Monoclinic TaWCr2C4 from first principles

TaWCr2C4 was modelled from ZrWV2C4 (C2/m; itself made from VTaC2 by substitution) by replacing Zr by Ta, then replacing V by Cr.

How was it computed?
PBEsol: plane-wave DFT, gave the structure
HSE06: hybrid DFT, relaxed for itself
PET-OMat-S: machine-learned potential, relaxed for itself

Computing times, on virtual CPUs of a shared AMD EPYC server
Method | k-points | One run
PBEsol | 12×12×7 | 2.1 min on 1 CPU
r2SCAN | 12×12×7 | 58 s on 2 CPUs
HSE06 | 10×10×6 | 74 s on 8 CPUs
PET-OMat-S | n/a | under 1 s on 1 CPU
PBEsol+DMFT (w2dynamics) | 12×12×6 | not given
One run is the wall time to compute the 8-atom cell from scratch, at fixed geometry with those k-points, plus any analysis of its bands, orbitals and charges, which differs between methods. DMFT's k-points and times are for primitive cells, which can have fewer atoms, and one run covers its bands and all the iterations of its loop.

A machine-learned potential finds that this structure, once disturbed, distorts and gains at least 5 meV per atom. The formation energy's elemental references include diamond-cubic C. HSE06 tends to make a metal's bands too wide and its moments too large, so a GGA is often nearer to measurement. Bulk TaWCr2C4 was computed with parallel spins. At its relaxed geometry under PBEsol, the lower of two antiparallel starts ends within 15 meV per magnetic atom, so the true order is left open.

Where are the atoms?
The crystal is monoclinic (C2/m). Its primitive cell in extended XYZ format, in Å:
8
Lattice="4.835 -1.5196 -0.0219 4.835 1.5196 -0.0219 -0.9223 0 5.209" pbc="T T T"
C 5.799 0 1.926
C 2.949 0 3.24
C 0.469 0 4.572
C 8.279 0 0.593
Cr 6.635 0 3.944
Cr 2.113 0 1.221
Ta -0.461 0 2.605
W 4.835 0 -0.022

What does the calculation predict?
Property | Method and value
Formation energy (eV/atom) | PBEsol gives −0.075, PET-OMat-S gives −0.013
Spin moment per atom (μB) | PBEsol gives 0.35, HSE06 gives 0.61
Volume per atom (Å³) | PBEsol gives 9.56, PET-OMat-S gives 9.90
Bulk modulus (GPa) | PBEsol gives 310, PET-OMat-S gives 243

It has no band gap in PBEsol. It has none in HSE06 either. Dynamical mean-field theory (PBEsol+DMFT in w2dynamics; U = 4.5 eV and J = 0.7 eV on Cr d) describes the paramagnet at 600 K. Such results depend on U and J. The paramagnet is a metal whose quasiparticles are damped, so its mass enhancement is rough. It has a mass enhancement of 2.0 and unscreened d moments of up to 1.0 μB.

What is known of its stability?
At 0 K, PBEsol finds no imaginary vibration at the zone centre, though PET-OMat-S finds it unstable, with imaginary vibration at the zone centre (down to 135i cm⁻¹).